CoNiAl2 (Pm)

This crystal was built from CoNiAl2 (P2/m; itself made from NiAl by substitution) by rearranging the Co and Ni atoms into a pattern of space group Pm.

Method
PBE: plane-wave DFT (VASP), gave the structure
PET-OMat-S: machine-learned potential, relaxed for itself

Computing times, on virtual CPUs of a shared server
Method | k-points | One run
PBE (VASP) | 6×12×5 | 5.4 min on 16 CPUs
PET-OMat-S | n/a | under 1 s on 1 CPU
One run is the wall time to compute the 12-atom cell from scratch, at fixed geometry with those k-points, plus any analysis of its bands, orbitals and charges, which differs between methods.

The spins were started parallel, and another order may lie lower.

Properties
Formation energy (eV/atom): PBE gives −0.621, PET-OMat-S gives −0.617
Spin moment per atom (μB): PBE gives 0.10
Volume per atom (Å³): PBE gives 11.88, PET-OMat-S gives 11.84
Bulk modulus (GPa): PET-OMat-S gives 164

It has no band gap in PBE, and the states at the Fermi level are mainly Co d and Ni d. The force field MEAM has no result, as it relaxes the crystal to another structure.

Experiment
A sample of this composition has been made, with a cell that fits Pm-3m (Muralikrishna et al., 2020).

Stability
At 0 K, PET-OMat-S finds no imaginary vibration in a supercell of 24 atoms. In PBE another ordering, of space group Pmmm, lies 5 meV/atom lower.

Structure
data_CoNiAl2
_symmetry_space_group_name_H-M 'Pm'
_symmetry_Int_Tables_number 6
_cell_length_a 6.444
_cell_length_b 2.866
_cell_length_c 8.142
_cell_angle_alpha 90
_cell_angle_beta 108.54
_cell_angle_gamma 90
loop_
_atom_site_label
_atom_site_fract_x
_atom_site_fract_y
_atom_site_fract_z
Al1 0.838 0.5 0.0816
Al2 0.164 0.5 0.411
Al3 0.8353 0.5 0.5811
Al4 0.5031 0.5 0.748
Al5 0.1616 0.5 0.9151
Al6 0.5023 0.5 0.2474
Co1 0.8305 0 0.83
Co2 0.1713 0 0.1652
Ni1 0.4988 0 0.9974
Co3 0.8339 0 0.3304
Ni2 0.5007 0 0.4965
Ni3 0.1692 0 0.6648